Relaxed structures: IrCoGeSi

Films of IrCoGeSi with (001) faces were cut to different thicknesses. Each has the bulk's composition, and bare surfaces. Indices refer to the conventional cell of the ordered crystal (P21). The in-plane lattice was held at the bulk's, and all atoms relaxed.

The (001) surface of IrCoGeSi (P21), 4.8 Å film, relaxed in PBE (VASP):
8
Lattice="4.6502 0 0 0 4.7054 0 0 0 16.9443" pbc="T T F"
Ge 1.694 0.997 6.525
Co 3.983 1.594 7.019
Si 0.669 3.188 7.822
Ir 2.955 3.932 7.835
Ir 0.63 0.628 9.11
Si 2.994 1.372 9.122
Co 1.658 2.966 9.925
Ge 4.019 3.563 10.419

The (001) surface of IrCoGeSi (P21), 14.3 Å film, relaxed in PBE (VASP):
24
Lattice="4.6502 0 0 0 4.7054 0 0 0 26.5017" pbc="T T F"
Ge 1.695 0.9 6.406
Co 4.043 1.535 6.859
Si 0.677 3.071 7.874
Ir 2.929 3.876 7.907
Si 2.996 1.507 8.864
Ir 0.609 0.569 9.04
Co 1.677 2.883 10.228
Ge 3.931 3.689 10.393
Ge 1.643 0.754 11.281
Co 4.031 1.595 11.426
Ir 2.951 3.846 12.714
Si 0.719 2.916 12.837
Si 3.044 1.498 13.665
Ir 0.626 0.568 13.787
Co 1.706 2.819 15.075
Ge 3.969 3.661 15.221
Ge 1.606 0.725 16.109
Co 4.002 1.531 16.274
Ir 2.934 3.845 17.461
Si 0.671 2.907 17.638
Ir 0.604 0.538 18.594
Si 3.002 1.343 18.627
Co 1.718 2.879 19.643
Ge 4.02 3.515 20.096
